Relaxed structures from a DFT study of interstitial Mo in HfO2 (Pca21)

They can include metastable forms and reference structures, such as a clean host or a free molecule. Learned potentials proposed many of the starting structures, and made any amorphous part.

A periodic cell (Hf32MoO64, charge +4, atomic moments summing to 1.8 μB), relaxed in r2SCAN:
97
Lattice="10.4923 0 0 5.2462 -10.0601 0 5.2462 0 -10.1175" pbc="T T T"
Hf 10.675 -8.871 -10.085
Hf 8.008 -1.414 -10.095
Hf 13.469 -1.213 -10.062
Hf 16.621 -8.814 -9.935
Mo 13.95 -8.691 -9.863
O 15.094 -9.983 -8.986
O 12.505 -9.847 -8.982
O 14.525 -4.862 -8.858
O 15.063 -0.124 -8.901
O 17.793 -9.937 -8.803
O 11.902 -5.166 -8.832
O 17.172 -5.173 -8.838
O 9.305 -4.772 -8.838
O 13.831 -7.313 -8.453
O 6.081 -2.739 -8.468
O 8.635 -7.21 -8.433
O 11.259 -2.764 -8.37
O 11.219 -7.828 -8.253
O 13.887 -2.264 -8.278
O 8.611 -2.169 -8.301
O 16.579 -7.776 -8.163
Hf 10.279 -6.177 -7.592
Hf 15.589 -6.139 -7.562
Hf 7.704 -3.851 -7.568
Hf 12.91 -3.842 -7.536
Hf 5.07 -1.359 -7.413
Hf 10.339 -1.267 -7.443
Hf 18.337 -8.646 -7.258
Hf 12.821 -8.693 -7.203
O 14.238 -9.932 -6.365
O 9.025 -9.985 -6.274
O 6.426 -5.215 -6.297
O 11.66 -5.232 -6.305
O 9.041 -4.865 -6.293
O 14.313 -4.847 -6.32
O 6.374 -0.107 -6.346
O 11.636 -0.106 -6.341
O 9.528 -7.379 -5.961
O 14.786 -7.326 -5.978
O 7.012 -2.782 -5.881
O 12.286 -2.828 -5.829
O 9.683 -2.231 -5.766
O 4.421 -2.26 -5.685
O 7.018 -7.824 -5.582
O 12.191 -7.788 -5.567
Hf 15.79 -8.887 -5.075
Hf 10.522 -8.912 -4.976
Hf 8.01 -6.152 -4.966
Hf 13.265 -6.139 -5.003
Hf 5.388 -3.88 -4.993
Hf 10.61 -3.889 -5.018
Hf 7.968 -1.198 -5.047
Hf 13.2 -1.227 -5.014
O 9.178 -9.886 -3.756
O 14.45 -9.876 -3.823
O 6.627 -5.192 -3.76
O 11.849 -5.244 -3.779
O 9.261 -4.875 -3.768
O 14.482 -4.846 -3.793
O 6.571 -0.216 -3.813
O 11.796 -0.215 -3.836
O 13.848 -7.215 -3.309
O 11.192 -2.848 -3.289
O 8.552 -2.166 -3.291
O 5.889 -7.903 -3.225
O 11.139 -7.947 -3.189
O 8.584 -7.23 -3.243
O 5.937 -2.838 -3.227
O 3.304 -2.172 -3.22
Hf 7.593 -8.928 -2.672
Hf 12.961 -8.914 -2.595
Hf 12.915 -3.869 -2.565
Hf 5.058 -6.208 -2.502
Hf 10.345 -6.245 -2.505
Hf 7.692 -3.795 -2.519
Hf 5.061 -1.162 -2.498
Hf 10.303 -1.159 -2.536
O 8.893 -9.931 -1.283
O 14.331 -9.834 -1.25
O 6.476 -5.175 -1.262
O 11.704 -5.237 -1.257
O 3.867 -4.781 -1.285
O 9.117 -4.827 -1.288
O 1.156 -0.149 -1.266
O 6.512 -0.194 -1.229
O 12.596 -7.726 -0.893
O 7.269 -7.794 -0.759
O 12.381 -2.932 -0.794
O 9.812 -2.228 -0.81
O 4.644 -7.129 -0.694
O 7.209 -2.858 -0.695
O 4.525 -2.151 -0.728
O 9.859 -7.26 -0.605
Hf 13.371 -6.08 -0.014
Hf 7.989 -5.916 -0.037
Hf 10.679 -3.875 -0.024
Hf 5.441 -3.792 -0.008

A periodic cell (Hf32MoO64, charge +2), relaxed in r2SCAN:
97
Lattice="10.4923 0 0 5.2462 -10.0601 0 5.2462 0 -10.1175" pbc="T T T"
Hf 16.041 -8.926 -10.077
Hf 10.528 -8.817 -10.067
Hf 18.494 -6.175 -10.112
Hf 10.638 -3.841 -10.073
Hf 15.904 -3.844 -10.097
Hf 13.307 -1.195 -10.086
Hf 8.081 -1.347 -10.02
Mo 13.286 -8.733 -9.941
O 14.626 -9.952 -8.799
O 19.82 -9.9 -8.791
O 11.892 -5.19 -8.826
O 17.129 -5.202 -8.827
O 9.268 -4.862 -8.841
O 14.514 -4.85 -8.843
O 11.976 -0.173 -8.818
O 6.801 -0.096 -8.807
O 13.82 -7.315 -8.452
O 11.255 -7.83 -8.362
O 8.607 -7.251 -8.358
O 16.479 -7.865 -8.321
O 6.002 -2.798 -8.337
O 11.221 -2.845 -8.291
O 8.629 -2.258 -8.283
O 13.843 -2.197 -8.283
Hf 10.306 -6.205 -7.572
Hf 15.562 -6.215 -7.592
Hf 18.215 -8.879 -7.532
Hf 7.683 -3.891 -7.548
Hf 12.937 -3.845 -7.537
Hf 5.059 -1.202 -7.522
Hf 10.349 -1.22 -7.507
Hf 12.929 -8.897 -7.321
O 14.298 -9.956 -6.251
O 9.042 -9.899 -6.263
O 6.416 -5.241 -6.315
O 11.686 -5.226 -6.304
O 9.058 -4.859 -6.311
O 14.318 -4.867 -6.313
O 6.402 -0.17 -6.269
O 11.683 -0.197 -6.291
O 14.912 -7.3 -5.909
O 7.115 -7.881 -5.784
O 9.733 -7.24 -5.828
O 7.142 -2.871 -5.77
O 12.392 -2.868 -5.757
O 4.514 -2.201 -5.769
O 12.316 -7.848 -5.691
O 9.766 -2.211 -5.741
Hf 15.867 -8.901 -5.069
Hf 8.014 -6.202 -5.059
Hf 10.592 -8.877 -4.988
Hf 13.275 -6.182 -5.023
Hf 5.401 -3.877 -5.037
Hf 10.646 -3.877 -5.026
Hf 8.021 -1.227 -4.973
Hf 13.267 -1.206 -5.014
O 14.526 -9.877 -3.754
O 6.656 -5.205 -3.782
O 11.885 -5.232 -3.769
O 14.531 -4.863 -3.78
O 9.266 -4.844 -3.783
O 6.643 -0.179 -3.767
O 11.874 -0.205 -3.765
O 9.248 -9.884 -3.734
O 5.935 -7.855 -3.372
O 8.597 -7.213 -3.331
O 13.831 -7.216 -3.275
O 5.977 -2.815 -3.274
O 11.172 -7.893 -3.208
O 11.192 -2.846 -3.236
O 3.342 -2.201 -3.235
O 8.603 -2.154 -3.193
Hf 7.636 -8.841 -2.641
Hf 12.945 -8.884 -2.527
Hf 5.073 -6.219 -2.494
Hf 10.292 -6.209 -2.526
Hf 12.927 -3.869 -2.528
Hf 7.674 -3.829 -2.53
Hf 5.085 -1.184 -2.511
Hf 10.333 -1.16 -2.488
O 6.403 -5.094 -1.271
O 3.79 -4.833 -1.254
O 9.086 -4.8 -1.276
O 6.553 -10.048 -1.173
O 9.096 -9.877 -1.181
O 14.323 -9.86 -1.23
O 11.645 -5.243 -1.233
O 6.489 -0.227 -1.245
O 6.896 -7.541 -1.002
O 12.356 -7.851 -0.756
O 4.42 -7.19 -0.755
O 9.557 -7.324 -0.747
O 7.189 -2.858 -0.684
O 12.379 -2.878 -0.749
O 4.548 -2.198 -0.733
O 9.832 -2.129 -0.688
Hf 7.982 -5.996 -0.033

A periodic cell (Hf32MoO64), relaxed in r2SCAN:
97
Lattice="10.4923 0 0 5.2462 -10.0601 0 5.2462 0 -10.1175" pbc="T T T"
Hf 10.703 -8.854 -10.078
Hf 18.541 -6.169 -10.113
Hf 13.234 -6.062 -10.1
Hf 10.655 -3.839 -10.099
Hf 8.073 -1.324 -10.084
Hf 13.345 -1.175 -10.109
Hf 16.188 -8.86 -10.01
Mo 13.656 -8.649 -9.917
O 9.604 -0.032 -8.955
O 6.94 -0.017 -8.899
O 19.954 -9.924 -8.838
O 11.872 -5.202 -8.819
O 17.134 -5.194 -8.838
O 9.271 -4.819 -8.841
O 14.527 -4.789 -8.84
O 12.146 -0.125 -8.799
O 6.018 -2.774 -8.386
O 8.579 -7.181 -8.318
O 13.815 -7.163 -8.289
O 11.244 -2.835 -8.33
O 8.623 -2.236 -8.288
O 13.853 -2.19 -8.283
O 11.15 -7.847 -8.236
O 16.505 -7.844 -8.246
Hf 10.297 -6.165 -7.562
Hf 15.562 -6.171 -7.576
Hf 7.691 -3.864 -7.57
Hf 12.942 -3.848 -7.56
Hf 18.272 -8.837 -7.509
Hf 5.064 -1.231 -7.52
Hf 10.379 -1.219 -7.531
Hf 12.849 -8.794 -7.389
O 14.298 -9.898 -6.362
O 9.06 -9.9 -6.295
O 6.436 -5.216 -6.298
O 11.691 -5.209 -6.299
O 9.057 -4.834 -6.302
O 14.324 -4.833 -6.306
O 6.399 -0.155 -6.309
O 11.697 -0.176 -6.311
O 7.148 -7.882 -5.753
O 9.742 -7.216 -5.8
O 14.979 -7.229 -5.833
O 7.122 -2.83 -5.807
O 12.377 -2.845 -5.793
O 4.512 -2.206 -5.78
O 9.765 -2.186 -5.748
O 12.345 -7.84 -5.621
Hf 15.878 -8.884 -5.091
Hf 8.022 -1.175 -5.053
Hf 10.606 -8.871 -4.999
Hf 8.031 -6.205 -5.026
Hf 13.305 -6.178 -5.009
Hf 5.414 -3.866 -5.015
Hf 10.65 -3.862 -5.023
Hf 13.262 -1.188 -5.034
O 9.262 -9.901 -3.806
O 14.503 -9.866 -3.819
O 6.678 -5.209 -3.767
O 11.905 -5.223 -3.778
O 9.285 -4.858 -3.781
O 14.557 -4.875 -3.773
O 6.637 -0.197 -3.797
O 11.863 -0.221 -3.804
O 5.906 -7.883 -3.355
O 8.602 -7.243 -3.297
O 5.962 -2.84 -3.262
O 3.337 -2.224 -3.294
O 8.564 -2.163 -3.264
O 11.173 -7.914 -3.198
O 13.834 -7.201 -3.234
O 11.192 -2.859 -3.249
Hf 7.632 -8.893 -2.567
Hf 12.951 -8.894 -2.546
Hf 5.108 -6.245 -2.475
Hf 10.3 -6.229 -2.505
Hf 12.945 -3.875 -2.532
Hf 7.693 -3.821 -2.509
Hf 5.064 -1.172 -2.522
Hf 10.313 -1.156 -2.536
O 8.935 -10.041 -1.364
O 14.31 -9.855 -1.264
O 11.677 -5.237 -1.253
O 6.414 -5.102 -1.266
O 3.809 -4.853 -1.263
O 9.089 -4.823 -1.277
O 6.474 -0.215 -1.256
O 1.121 -0.147 -1.272
O 7.015 -7.593 -1.035
O 12.489 -7.823 -0.789
O 12.385 -2.894 -0.77
O 4.541 -2.242 -0.779
O 4.545 -7.175 -0.673
O 9.77 -7.238 -0.706
O 7.189 -2.838 -0.697
O 9.796 -2.181 -0.748
Hf 10.658 -3.856 -0.02

A periodic cell (Hf32MoO64, charge +6), relaxed in r2SCAN:
97
Lattice="10.4923 0 0 5.2462 -10.0601 0 5.2462 0 -10.1175" pbc="T T T"
Hf 10.691 -8.854 -10.055
Hf 13.114 -5.959 -10.077
Hf 18.629 -6.041 -10.101
Hf 10.671 -3.733 -10.112
Hf 7.863 -1.53 -9.99
Hf 13.549 -1.309 -10.002
Mo 14.105 -8.778 -9.933
Hf 16.918 -8.826 -9.85
O 15.214 -9.868 -8.993
O 12.658 -9.723 -9.036
O 4.734 -0.221 -8.907
O 11.89 -5.104 -8.775
O 17.2 -5.104 -8.792
O 14.55 -4.975 -8.849
O 9.329 -4.765 -8.806
O 17.976 -9.974 -8.708
O 6.28 -2.57 -8.651
O 13.878 -7.402 -8.58
O 8.665 -7.256 -8.461
O 11.378 -2.65 -8.484
O 11.288 -7.779 -8.266
O 14.08 -2.41 -8.344
O 8.733 -2.152 -8.284
O 16.629 -7.738 -8.158
Hf 10.274 -6.192 -7.563
Hf 15.618 -6.138 -7.519
Hf 7.741 -3.813 -7.532
Hf 12.916 -3.811 -7.501
Hf 5.174 -1.409 -7.353
Hf 10.446 -1.349 -7.307
Hf 12.909 -8.608 -7.14
Hf 18.371 -8.591 -7.13
O 14.264 -9.975 -6.374
O 6.412 -0.034 -6.368
O 16.89 -10.059 -6.322
O 11.637 -5.162 -6.275
O 6.401 -5.144 -6.263
O 9.008 -4.891 -6.263
O 14.282 -4.878 -6.299
O 9.06 -10.014 -6.248
O 14.63 -7.409 -6.096
O 9.44 -7.423 -5.98
O 6.837 -2.642 -6.025
O 12.094 -2.627 -6.007
O 9.555 -2.316 -5.786
O 4.29 -2.335 -5.736
O 12.093 -7.711 -5.598
O 17.396 -7.717 -5.574
Hf 15.743 -8.863 -5.053
Hf 7.933 -1.186 -5.058
Hf 10.514 -8.92 -4.962
Hf 13.235 -6.138 -4.983
Hf 5.346 -3.862 -4.959
Hf 10.573 -3.888 -4.994
Hf 13.186 -1.213 -4.994
Hf 7.98 -6.135 -4.913
O 14.411 -9.886 -3.819
O 11.826 -5.246 -3.756
O 14.462 -4.856 -3.782
O 6.537 -0.223 -3.821
O 11.754 -0.196 -3.838
O 9.151 -9.88 -3.706
O 6.614 -5.173 -3.721
O 9.261 -4.869 -3.736
O 13.867 -7.255 -3.365
O 11.216 -2.81 -3.364
O 3.31 -2.198 -3.266
O 8.538 -2.195 -3.341
O 5.876 -7.887 -3.211
O 11.149 -7.932 -3.212
O 8.579 -7.241 -3.233
O 5.938 -2.822 -3.24
Hf 7.537 -8.915 -2.66
Hf 12.938 -8.928 -2.602
Hf 12.905 -3.864 -2.574
Hf 5.039 -6.196 -2.478
Hf 10.351 -6.243 -2.523
Hf 7.705 -3.799 -2.479
Hf 5.045 -1.186 -2.475
Hf 10.271 -1.166 -2.541
O 3.835 -4.775 -1.277
O 1.1 -0.146 -1.256
O 8.786 -9.983 -1.218
O 14.269 -9.876 -1.21
O 11.653 -5.275 -1.217
O 6.43 -5.154 -1.217
O 9.064 -4.977 -1.242
O 6.415 -0.132 -1.222
O 12.644 -7.669 -0.939
O 12.313 -2.959 -0.879
O 9.773 -2.329 -0.894
O 7.327 -7.836 -0.735
O 9.961 -7.588 -0.669
O 4.656 -7.123 -0.687
O 7.178 -2.817 -0.742
O 4.416 -2.154 -0.723
Hf 10.654 -3.918 -0.004

A periodic cell (Hf32MoO64, charge +1, atomic moments summing to 0.9 μB), relaxed in r2SCAN:
97
Lattice="10.4923 0 0 5.2462 -10.0601 0 5.2462 0 -10.1175" pbc="T T T"
Hf 10.653 -8.855 -10.086
Hf 18.543 -6.166 -10.116
Hf 10.662 -3.841 -10.104
Hf 8.086 -1.329 -10.065
Hf 13.345 -1.188 -10.103
Hf 16.19 -8.881 -10.034
Mo 13.603 -8.649 -9.88
O 14.532 -4.808 -8.85
O 6.93 -0.017 -8.886
O 9.587 -0.005 -8.934
O 19.936 -9.924 -8.822
O 11.892 -5.194 -8.834
O 17.142 -5.193 -8.84
O 9.282 -4.828 -8.846
O 12.132 -0.128 -8.809
O 6.024 -2.774 -8.379
O 11.178 -7.847 -8.273
O 16.499 -7.849 -8.271
O 8.588 -7.196 -8.333
O 13.782 -7.188 -8.311
O 11.245 -2.836 -8.332
O 8.629 -2.238 -8.291
O 13.858 -2.198 -8.286
Hf 10.305 -6.179 -7.571
Hf 15.566 -6.182 -7.583
Hf 7.697 -3.871 -7.569
Hf 12.943 -3.85 -7.559
Hf 18.269 -8.844 -7.511
Hf 5.064 -1.231 -7.517
Hf 10.381 -1.224 -7.526
Hf 12.854 -8.818 -7.338
O 9.054 -9.904 -6.284
O 14.297 -9.91 -6.338
O 6.435 -5.225 -6.311
O 11.693 -5.215 -6.307
O 9.061 -4.84 -6.307
O 14.328 -4.84 -6.316
O 6.394 -0.158 -6.296
O 11.693 -0.177 -6.313
O 14.962 -7.243 -5.853
O 7.14 -7.884 -5.751
O 9.736 -7.227 -5.813
O 12.377 -2.852 -5.793
O 7.127 -2.84 -5.801
O 4.51 -2.207 -5.776
O 9.766 -2.192 -5.751
O 12.329 -7.838 -5.619
Hf 15.872 -8.887 -5.092
Hf 10.595 -8.872 -4.989
Hf 8.03 -6.201 -5.038
Hf 13.297 -6.17 -5.017
Hf 5.414 -3.87 -5.028
Hf 10.648 -3.867 -5.027
Hf 8.024 -1.191 -5.034
Hf 13.262 -1.2 -5.038
O 9.245 -9.891 -3.783
O 14.51 -9.866 -3.803
O 6.667 -5.205 -3.78
O 11.895 -5.227 -3.777
O 9.28 -4.858 -3.785
O 14.542 -4.861 -3.783
O 6.634 -0.194 -3.791
O 11.866 -0.213 -3.812
O 5.921 -7.877 -3.344
O 8.597 -7.232 -3.295
O 11.195 -2.853 -3.251
O 5.961 -2.833 -3.264
O 3.336 -2.206 -3.275
O 8.574 -2.159 -3.251
O 11.169 -7.913 -3.191
O 13.835 -7.201 -3.248
Hf 7.631 -8.891 -2.625
Hf 12.956 -8.892 -2.548
Hf 5.091 -6.227 -2.494
Hf 10.309 -6.222 -2.511
Hf 12.941 -3.868 -2.536
Hf 7.69 -3.82 -2.528
Hf 5.069 -1.173 -2.518
Hf 10.324 -1.154 -2.521
O 8.961 -9.961 -1.312
O 14.315 -9.852 -1.251
O 11.68 -5.235 -1.251
O 6.434 -5.124 -1.272
O 3.82 -4.84 -1.268
O 9.101 -4.806 -1.284
O 6.485 -0.224 -1.258
O 1.153 -0.108 -1.274
O 7.027 -7.628 -0.979
O 12.479 -7.826 -0.786
O 1.904 -2.885 -0.766
O 4.552 -2.219 -0.767
O 9.737 -7.251 -0.69
O 4.536 -7.174 -0.701
O 7.195 -2.851 -0.702
O 9.814 -2.167 -0.735
Hf 8.008 -6.018 -0.014
Hf 10.673 -3.847 -0.011

A periodic cell (Hf32MoO64, charge +3, atomic moments summing to 2.8 μB), relaxed in r2SCAN:
97
Lattice="10.4923 0 0 5.2462 -10.0601 0 5.2462 0 -10.1175" pbc="T T T"
Hf 10.648 -8.854 -10.083
Hf 10.686 -3.817 -10.115
Hf 13.422 -1.216 -10.074
Hf 16.486 -8.841 -9.952
Hf 8.062 -1.41 -10.046
Mo 13.853 -8.684 -9.902
O 12.425 -9.877 -8.982
O 9.779 -0.008 -9.004
O 14.54 -4.828 -8.851
O 17.636 -10.038 -8.79
O 11.905 -5.166 -8.826
O 17.165 -5.171 -8.833
O 9.3 -4.795 -8.837
O 14.923 -0.002 -8.838
O 6.094 -2.71 -8.463
O 8.633 -7.216 -8.406
O 13.811 -7.229 -8.405
O 11.272 -2.783 -8.362
O 11.219 -7.821 -8.253
O 8.636 -2.204 -8.271
O 13.892 -2.247 -8.284
O 16.565 -7.797 -8.193
Hf 10.295 -6.175 -7.576
Hf 15.576 -6.151 -7.568
Hf 7.706 -3.865 -7.556
Hf 12.928 -3.842 -7.537
Hf 10.378 -1.236 -7.485
Hf 5.069 -1.314 -7.441
Hf 18.332 -8.725 -7.341
Hf 12.86 -8.692 -7.243
O 14.27 -9.916 -6.371
O 9.046 -9.961 -6.258
O 6.43 -5.22 -6.296
O 11.673 -5.225 -6.298
O 9.05 -4.854 -6.291
O 14.322 -4.847 -6.313
O 6.398 -0.115 -6.35
O 11.668 -0.134 -6.318
O 9.614 -7.323 -5.903
O 14.842 -7.305 -5.936
O 7.057 -2.802 -5.851
O 12.329 -2.842 -5.808
O 9.726 -2.205 -5.759
O 4.458 -2.243 -5.722
O 7.073 -7.85 -5.649
O 12.25 -7.809 -5.578
Hf 15.826 -8.888 -5.08
Hf 7.998 -1.19 -5.053
Hf 10.552 -8.905 -4.981
Hf 8.022 -6.173 -4.984
Hf 13.276 -6.143 -4.999
Hf 5.403 -3.874 -4.998
Hf 10.622 -3.87 -5.017
Hf 13.221 -1.219 -5.013
O 9.201 -9.883 -3.761
O 14.469 -9.865 -3.817
O 6.644 -5.194 -3.765
O 11.866 -5.235 -3.772
O 9.272 -4.869 -3.772
O 14.505 -4.853 -3.789
O 6.592 -0.213 -3.813
O 11.818 -0.219 -3.822
O 5.898 -7.884 -3.283
O 13.838 -7.203 -3.279
O 11.192 -2.848 -3.268
O 3.322 -2.193 -3.253
O 8.559 -2.164 -3.284
O 11.15 -7.933 -3.192
O 8.584 -7.228 -3.248
O 5.945 -2.839 -3.234
Hf 7.594 -8.921 -2.649
Hf 12.957 -8.909 -2.587
Hf 12.927 -3.864 -2.553
Hf 5.071 -6.209 -2.502
Hf 10.333 -6.235 -2.509
Hf 7.695 -3.805 -2.523
Hf 5.056 -1.166 -2.498
Hf 10.305 -1.153 -2.528
O 8.861 -9.996 -1.317
O 6.463 -5.159 -1.26
O 3.85 -4.803 -1.278
O 9.112 -4.826 -1.279
O 1.108 -0.098 -1.276
O 14.297 -9.843 -1.24
O 11.698 -5.236 -1.249
O 6.489 -0.201 -1.24
O 12.559 -7.765 -0.848
O 7.173 -7.718 -0.821
O 12.394 -2.905 -0.791
O 9.812 -2.204 -0.782
O 4.603 -7.143 -0.706
O 7.206 -2.854 -0.702
O 4.537 -2.198 -0.746
O 9.835 -7.281 -0.643
Hf 13.348 -6.104 -0.007
Hf 7.993 -5.946 -0.016
Hf 10.682 -3.859 -0.021

A periodic cell (Hf32MoO64, charge +5, atomic moments summing to 0.9 μB), relaxed in r2SCAN:
97
Lattice="10.4923 0 0 5.2462 -10.0601 0 5.2462 0 -10.1175" pbc="T T T"
Hf 10.685 -8.857 -10.072
Hf 7.944 -1.497 -9.999
Hf 13.513 -1.241 -10.034
Hf 16.729 -8.823 -9.882
Mo 13.998 -8.734 -9.942
O 15.154 -9.96 -8.989
O 12.598 -9.758 -9.022
O 14.53 -4.915 -8.853
O 15.168 -0.19 -8.921
O 17.904 -9.925 -8.77
O 17.172 -5.156 -8.825
O 11.892 -5.143 -8.819
O 9.308 -4.767 -8.825
O 13.846 -7.38 -8.56
O 6.187 -2.65 -8.57
O 8.65 -7.225 -8.45
O 11.302 -2.726 -8.391
O 13.966 -2.316 -8.287
O 8.657 -2.18 -8.263
O 11.258 -7.805 -8.25
O 16.599 -7.762 -8.139
Hf 10.274 -6.185 -7.584
Hf 7.711 -3.864 -7.552
Hf 15.598 -6.135 -7.546
Hf 12.912 -3.836 -7.524
Hf 5.126 -1.38 -7.385
Hf 10.367 -1.269 -7.417
Hf 18.36 -8.609 -7.194
Hf 12.889 -8.624 -7.143
O 14.25 -9.954 -6.37
O 6.408 -0.068 -6.367
O 9.047 -9.999 -6.269
O 6.413 -5.192 -6.29
O 11.649 -5.215 -6.301
O 9.029 -4.871 -6.275
O 14.311 -4.863 -6.306
O 11.649 -0.072 -6.34
O 14.65 -7.399 -6.084
O 9.466 -7.411 -5.983
O 12.263 -2.796 -5.853
O 6.95 -2.734 -5.94
O 9.669 -2.239 -5.762
O 4.4 -2.272 -5.68
O 6.947 -7.772 -5.574
O 12.124 -7.746 -5.566
Hf 15.764 -8.892 -5.08
Hf 7.96 -1.197 -5.057
Hf 10.514 -8.928 -4.973
Hf 13.241 -6.13 -4.988
Hf 5.373 -3.875 -4.977
Hf 10.601 -3.882 -5.012
Hf 13.201 -1.223 -5.007
Hf 8.001 -6.143 -4.939
O 11.765 -0.208 -3.852
O 14.426 -9.874 -3.825
O 11.834 -5.244 -3.772
O 9.26 -4.869 -3.755
O 14.467 -4.844 -3.789
O 6.55 -0.229 -3.821
O 9.161 -9.879 -3.725
O 6.622 -5.18 -3.748
O 13.85 -7.226 -3.337
O 11.194 -2.837 -3.304
O 8.54 -2.175 -3.313
O 5.867 -7.892 -3.236
O 11.137 -7.949 -3.194
O 8.579 -7.233 -3.245
O 5.933 -2.837 -3.218
O 3.304 -2.174 -3.226
Hf 7.542 -8.912 -2.693
Hf 12.947 -8.921 -2.594
Hf 12.905 -3.863 -2.57
Hf 5.044 -6.195 -2.497
Hf 10.347 -6.249 -2.512
Hf 7.702 -3.794 -2.498
Hf 5.057 -1.18 -2.492
Hf 10.287 -1.157 -2.539
O 6.451 -5.158 -1.251
O 9.096 -4.884 -1.271
O 3.856 -4.772 -1.281
O 1.136 -0.13 -1.277
O 8.839 -9.929 -1.239
O 14.314 -9.851 -1.24
O 11.686 -5.251 -1.248
O 6.477 -0.176 -1.225
O 12.618 -7.713 -0.907
O 7.282 -7.785 -0.785
O 12.357 -2.948 -0.827
O 9.797 -2.269 -0.848
O 4.65 -7.121 -0.697
O 7.197 -2.84 -0.7
O 4.468 -2.136 -0.706
O 9.91 -7.386 -0.636
Hf 13.378 -6.07 -0.009
Hf 7.928 -5.925 -0.02
Hf 10.668 -3.896 -0.025
Hf 5.435 -3.768 0.001
